Tetragonal Ru2NiPdSi2 from first principles

Ru2NiPdSi2 was modelled from Ru2NiGeSi2 (P4/mmm; itself made from RuSi by substitution) by replacing Ge by Pd.

Method
Structure relaxed by r2SCAN in our DFT code. Also run on that structure: RPA@r2SCAN (VASP). Relaxed separately: the hybrid HSE06 (our DFT code) and PBEsol (our DFT code).

Computing times, on virtual CPUs of a shared AMD EPYC server
Method | k-points | One run
r2SCAN (our DFT code) | 13×13×5 | 39 s on 1 CPU
PBEsol (our DFT code) | 13×13×5 | 34 s on 1 CPU
rMS-RPBEl (VASP) | 13×13×5 | not given
LAK (VASP) | 13×13×5 | not given
HSE06 (our DFT code) | 11×11×4 | 34 s on 4 CPUs
RPA@r2SCAN (VASP) | n/a | not given
One run is the wall time to compute the 6-atom cell from scratch, at fixed geometry with those k-points, plus any analysis of its bands, orbitals and charges, which differs between methods. The RPA's time for a cell covers about twenty starts of its program, on the primitive cell and several k-meshes, which count as one run.

The properties listed below are for a state with no moment on Ni. The RPA's numerical error is about 5 meV per atom in a crystal with a clear gap and 15 in one without, or at times three times that, so it doesn't resolve smaller differences. Its formation energies count from magnetic elements whose own energies can be 0.1 to 0.2 eV per atom off. HSE06 tends to make a metal's bands too wide and its moments too large, so a GGA is often nearer to measurement. The density of states is a broadened average over interpolated bands, and can be 20% or more from the value at the Fermi level itself.

Structure
The crystal is tetragonal, P4/mmm (No. 123), with a = 2.904 Å, c = 9.045 Å. Its sites are Si 2h (1/2, 1/2, 0.152); Ni 1a (0, 0, 0); Pd 1d (1/2, 1/2, 1/2); Ru 2g (0, 0, 0.288).

Properties
Property | r2SCAN | HSE06 | PBEsol | RPA@r2SCAN
Formation energy (eV/atom) | −0.299 | −0.391 | −0.350 | −0.233
Volume per atom (Å³) | 12.72 | 12.66 | 12.59 | n/a
Bulk modulus (GPa) | 218 | 211 | 226 | n/a
Density of states at E_F (states/eV per atom) | 0.74 | 0.43 | 0.82 | n/a
Shear modulus (GPa) | 92 | 84 | 91 | n/a
Debye temperature from elasticity (K) | 450 | 431 | 448 | n/a

It has no band gap in r2SCAN, and the states at the Fermi level are mainly Ru d and Pd d. It has none in HSE06 either. The machine-learned potential SevenNet-l3i5 disagrees on the shear modulus, giving 36 GPa.

Stability
At 0 K, PBEsol finds no imaginary vibration at the zone centre, though the machine-learned potential SevenNet-l3i5 finds a vibration that is very soft or unstable.